Monoclinic NbSnS2Se2 from first principles

The starting structure is that of SnS2 (P-3m1), with 1/2 of the Sn replaced by Nb and 1/2 of the S replaced by Se in one ordered arrangement.

The geometry is from r2SCAN+D3(BJ) (our DFT code, 500 eV cutoff) under symmetry constraints. Values from the hybrid HSE06+D3(BJ) (our DFT code) and rVV10 (our DFT code) follow a separate relaxation.

Computing times, on virtual CPUs of a shared AMD EPYC server
Method | k-points | One run
r2SCAN+D3(BJ) (our DFT code) | 10×6×10 | 2.1 min on 1 CPU
r2SCAN+D3(BJ) (VASP) | 10×6×10 | not given
rVV10 (our DFT code) | 10×6×10 | 68 s on 1 CPU
r2SCAN-L (VASP) | 10×6×10 | not given
r2SCAN+rVV10 (VASP) | 10×6×10 | not given
HSE06+D3(BJ) (our DFT code) | 8×5×8 | 54 s on 6 CPUs
PBEsol+DMFT (w2dynamics) | 10×6×10 | not given
One run is the wall time to compute the 6-atom cell from scratch, at fixed geometry with those k-points, plus any analysis of its bands, orbitals and charges, which differs between methods. DMFT's k-points and times are for primitive cells, which can have fewer atoms, and one run covers its bands and all the iterations of its loop.

The formation energy's elemental references include the S8 molecule. HSE06+D3(BJ) (our DFT code): In tests on layered crystals, this functional made a layer's own lattice about 1% too small, and put the layers about 3% too close. HSE06+D3(BJ) tends to make a metal's bands too wide and its moments too large, so a GGA is often nearer to measurement. The density of states is a broadened average over interpolated bands, and can be 20% or more from the value at the Fermi level itself. The k-mesh alone can make changes of about 3% in the density of states, so its trend here is hardly resolved.

Property | Method and value
Formation energy (eV/atom) | r2SCAN+D3(BJ) gives −0.748, HSE06+D3(BJ) gives −0.707, rVV10 gives −0.646
Volume per atom (Å³) | r2SCAN+D3(BJ) gives 23.53, HSE06+D3(BJ) gives 21.93, rVV10 gives 24.33
Bulk modulus (GPa) | HSE06+D3(BJ) gives 45, rVV10 gives 37
Density of states at E_F (states/eV per atom) | r2SCAN+D3(BJ) gives 0.42, HSE06+D3(BJ) gives 0.32, rVV10 gives 0.41
Shear modulus (GPa) | HSE06+D3(BJ) gives 30, rVV10 gives 21

It has no band gap in r2SCAN+D3(BJ). It has none in HSE06+D3(BJ) either. Dynamical mean-field theory (PBEsol+DMFT in w2dynamics; U = 3 eV and J = 0.48 eV on Nb d; a static U of 3 eV on S p and 3 eV on Se p) describes the paramagnet at 600 K. Such results depend on U and J, and some true Mott insulators stay metals. The paramagnet is a Fermi liquid. It has a mass enhancement of 1.1 and no large unscreened d moment.

At 0 K, rVV10 finds it unstable, with imaginary vibration at the zone centre (down to 127i cm⁻¹), though HSE06+D3(BJ) finds no imaginary vibration at the zone centre.

data_NbSnS2Se2
_symmetry_space_group_name_H-M 'C2/m'
_symmetry_Int_Tables_number 12
_cell_length_a 13.51
_cell_length_b 3.591
_cell_length_c 6.597
_cell_angle_alpha 90
_cell_angle_beta 118.07
_cell_angle_gamma 90
loop_
_atom_site_label
_atom_site_fract_x
_atom_site_fract_y
_atom_site_fract_z
S1 0.6162 0 0.2696
Se1 0.1331 0 0.8149
Nb1 0 0 0
Sn1 0 0.5 0.5